Crystal record: TaW3CN3 (P3m1)

This crystal was modelled from TaMo3CN3 (P3m1; itself made from MoN by substitution) by replacing Mo by W.

PBE: plane-wave DFT (VASP), gave the structure
PET-OMat-S: machine-learned potential, relaxed for itself
r2SCAN: meta-GGA DFT (our DFT code), relaxed for itself

Computing times, on virtual CPUs of a shared Intel Xeon (Granite Rapids) server
Method | k-points | One run
PBE (VASP) | 15×15×3 | not given
r2SCAN (our DFT code) | 15×15×3 | 34 s on 1 CPU
PET-OMat-S | n/a | under 1 s on 1 CPU
One run is the wall time to compute the 8-atom cell from scratch, at fixed geometry with those k-points, plus any analysis of its bands, orbitals and charges, which differs between methods.

The density of states is a broadened average over interpolated bands, and can be 20% or more from the value at the Fermi level itself. The formation energy's elemental references include diamond-cubic C.

Method | Formation energy (eV/atom) | Volume per atom (Å³) | Bulk modulus (GPa) | Density of states within 0.4 eV of E_F (states/eV per atom)
PBE | −0.349 | 10.53 | n/a | 0.29
PET-OMat-S | −0.405 | 10.56 | 354 | n/a
r2SCAN | −0.432 | 10.36 | n/a | 0.26

It has no band gap in PBE, and the states at the Fermi level are mainly W d and Ta d.

At 0 K, PET-OMat-S finds no imaginary vibration in a supercell of 32 atoms.

The crystal is trigonal (P3m1). Its primitive cell in POSCAR format:
TaW3CN3
1.0
2.8891 0 0
-1.4446 2.502 0
0 0 11.659
C N W Ta
1 3 3 1
Direct
0 0 0.8667
0.6667 0.3333 0.3699
0 0 0.6273
0.6667 0.3333 0.1349
0.3333 0.6667 0.2519
0.3333 0.6667 0.7501
0.3333 0.6667 0.5014
0.3333 0.6667 0.9978